Relaxed structures: CuBi2CrO6

In CuBi2CrO6, a fraction x of the Bi atoms was replaced by Sc. Every composition used one cell of 10 atoms with 2 of these sites, and the atoms and the lattice relaxed.

CuBi2CrO6 (C2/m), spin-polarized, relaxed in SOGGA (VASP) (doubtful):
{"group": "C2/m", "cell": {"a": 9.733, "b": 5.265, "c": 5.212, "beta": 117.85}, "sites": [["Bi", "4i", 0.2462, 0, 0.7231], ["Cr", "2d", 0, 0.5, 0.5], ["Cu", "2a", 0, 0, 0], ["O", "4i", 0.2044, 0.5, 0.8036], ["O", "8j", 0.0678, 0.2532, 0.3146]]}

CuBi2CrO6 (C2/m), spin-polarized, relaxed in r2SCAN+rVV10 (our DFT code):
{"group": "C2/m", "cell": {"a": 9.783, "b": 5.302, "c": 5.305, "beta": 120.36}, "sites": [["Bi", "4i", 0.2492, 0, 0.7237], ["Cr", "2d", 0, 0.5, 0.5], ["Cu", "2a", 0, 0, 0], ["O", "4i", 0.209, 0.5, 0.8068], ["O", "8j", 0.0664, 0.2511, 0.3092]]}

CuScBiCrO6 (Cm), spin-polarized, unstable to distortion according to a learned potential, relaxed in PBEsol (our DFT code) (doubtful):
{"group": "Cm", "cell": {"a": 9.639, "b": 5.251, "c": 5.084, "beta": 118.85}, "sites": [["Bi", "2a", 0.2521, 0.5, 0.2833], ["Cr", "2a", 0.4978, 0, 0.5042], ["Cu", "2a", 0.496, 0.5, 0.0025], ["O", "2a", 0.1998, 0.5, 0.8049], ["O", "2a", 0.305, 0, 0.142], ["O", "4b", 0.0807, 0.2383, 0.3418], ["O", "4b", 0.4194, 0.2375, 0.6863], ["Sc", "2a", 0.2492, 0, 0.7067]]}

CuScBiCrO6 (Cm), spin-polarized, unstable to distortion according to a learned potential, relaxed in r2SCAN+rVV10 (our DFT code):
{"group": "Cm", "cell": {"a": 9.696, "b": 5.259, "c": 5.114, "beta": 120.25}, "sites": [["Bi", "2a", 0.2509, 0.5, 0.2827], ["Cr", "2a", 0.498, 0, 0.5051], ["Cu", "2a", 0.4971, 0.5, 0.0065], ["O", "2a", 0.2051, 0.5, 0.8051], ["O", "2a", 0.2962, 0, 0.1368], ["O", "4b", 0.0798, 0.2377, 0.3369], ["O", "4b", 0.4214, 0.2403, 0.6902], ["Sc", "2a", 0.2502, 0, 0.7095]]}

CuScBiCrO6 (Cm), spin-polarized, unstable to distortion according to a learned potential, relaxed in HSE06 (our DFT code):
{"group": "Cm", "cell": {"a": 9.751, "b": 5.295, "c": 5.128, "beta": 120.24}, "sites": [["Bi", "2a", 0.2498, 0.5, 0.2889], ["Cr", "2a", 0.498, 0, 0.5067], ["Cu", "2a", 0.4969, 0.5, 0.0079], ["O", "2a", 0.1991, 0.5, 0.7994], ["O", "2a", 0.3029, 0, 0.1361], ["O", "4b", 0.0815, 0.2378, 0.3397], ["O", "4b", 0.4195, 0.2393, 0.687], ["Sc", "2a", 0.2513, 0, 0.7077]]}

CuSc2CrO6 (C2/m), spin-polarized, unstable to distortion according to a learned potential, relaxed in PBEsol (our DFT code) (doubtful):
{"group": "C2/m", "cell": {"a": 9.594, "b": 5.188, "c": 4.878, "beta": 118.88}, "sites": [["Cr", "2d", 0, 0.5, 0.5], ["Cu", "2a", 0, 0, 0], ["O", "4i", 0.1933, 0.5, 0.858], ["O", "8j", 0.0895, 0.2488, 0.3376], ["Sc", "4i", 0.2494, 0.5, 0.3045]]}

CuSc2CrO6 (C2/m), spin-polarized, unstable to distortion according to a learned potential, relaxed in SOGGA (VASP) (doubtful):
{"group": "C2/m", "cell": {"a": 9.534, "b": 5.175, "c": 4.886, "beta": 118.84}, "sites": [["Cr", "2d", 0, 0.5, 0.5], ["Cu", "2a", 0, 0, 0], ["O", "4i", 0.1953, 0.5, 0.8565], ["O", "8j", 0.0888, 0.2489, 0.3367], ["Sc", "4i", 0.2497, 0, 0.697]]}

CuSc2CrO6 (C2/m), spin-polarized, unstable to distortion according to a learned potential, relaxed in HSE06 (our DFT code):
{"group": "C2/m", "cell": {"a": 9.748, "b": 5.239, "c": 4.915, "beta": 119.92}, "sites": [["Cr", "2d", 0, 0.5, 0.5], ["Cu", "2a", 0, 0, 0], ["O", "4i", 0.1931, 0.5, 0.5253], ["O", "8j", 0.0896, 0.2487, 0.8395], ["Sc", "4i", 0.2452, 0.5, 0.1841]]}
